Computed properties of Co4IrPtCu4Al6 (Fmm2)

This crystal was modelled from Co2PtNi2Al3 (Pmm2; itself made from NiAl by substitution) by replacing Ni by Cu, then replacing 50% of the Pt by Ir in an ordered pattern.

PBEsol: plane-wave DFT (VASP), gave the structure
PET-OMat-S: machine-learned potential, relaxed for itself
r2SCAN: meta-GGA DFT (VASP), at the PBEsol geometry
MGGAC: meta-GGA DFT (VASP), at the PBEsol geometry

Computing times, on virtual CPUs of a shared Intel Xeon server
Method | k-points | One run
PBEsol (VASP) | 7×7×7 | 2.5 min on 12 CPUs
r2SCAN (VASP) | 7×7×7 | 7.2 min on 8 CPUs
MGGAC (VASP) | 7×7×7 | 7.4 min on 8 CPUs
PET-OMat-S | n/a | under 1 s on 1 CPU
One run is the wall time to compute the 16-atom cell from scratch, at fixed geometry with those k-points, plus any analysis of its bands, orbitals and charges, which differs between methods.

The properties listed below are for a state with no moment on Co. MGGAC is a meta-GGA whose exchange comes from a model hole and depends on the kinetic energy density alone. The density of states is a broadened average over interpolated bands, and can be 20% or more from the value at the Fermi level itself.

data_Co4IrPtCu4Al6
_symmetry_space_group_name_H-M 'Fmm2'
_symmetry_Int_Tables_number 42
_cell_length_a 5.718
_cell_length_b 8.116
_cell_length_c 16.717
_cell_angle_alpha 90
_cell_angle_beta 90
_cell_angle_gamma 90
loop_
_atom_site_label
_atom_site_fract_x
_atom_site_fract_y
_atom_site_fract_z
Al1 0 0 0.1351
Al2 0 0 0.6334
Al3 0 0.2512 0.4923
Al4 0 0.249 0.2405
Co1 0.2559 0 0.2517
Co2 0.25 0.25 0.119
Cu1 0.2453 0 0.0164
Cu2 0.25 0.25 0.3586
Ir1 0 0 0.8857
Pt1 0 0 0.3888

Property | Method and value
Formation energy (eV/atom) | PBEsol gives −0.372, PET-OMat-S gives −0.363
Volume per atom (Å³) | PBEsol gives 12.12, PET-OMat-S gives 12.55
Bulk modulus (GPa) | PET-OMat-S gives 164
Density of states within 0.4 eV of E_F (states/eV per atom) | PBEsol gives 0.54, r2SCAN gives 0.48, MGGAC gives 0.45

It has no band gap in PBEsol.

At 0 K, PET-OMat-S finds no imaginary vibration in a supercell of 64 atoms.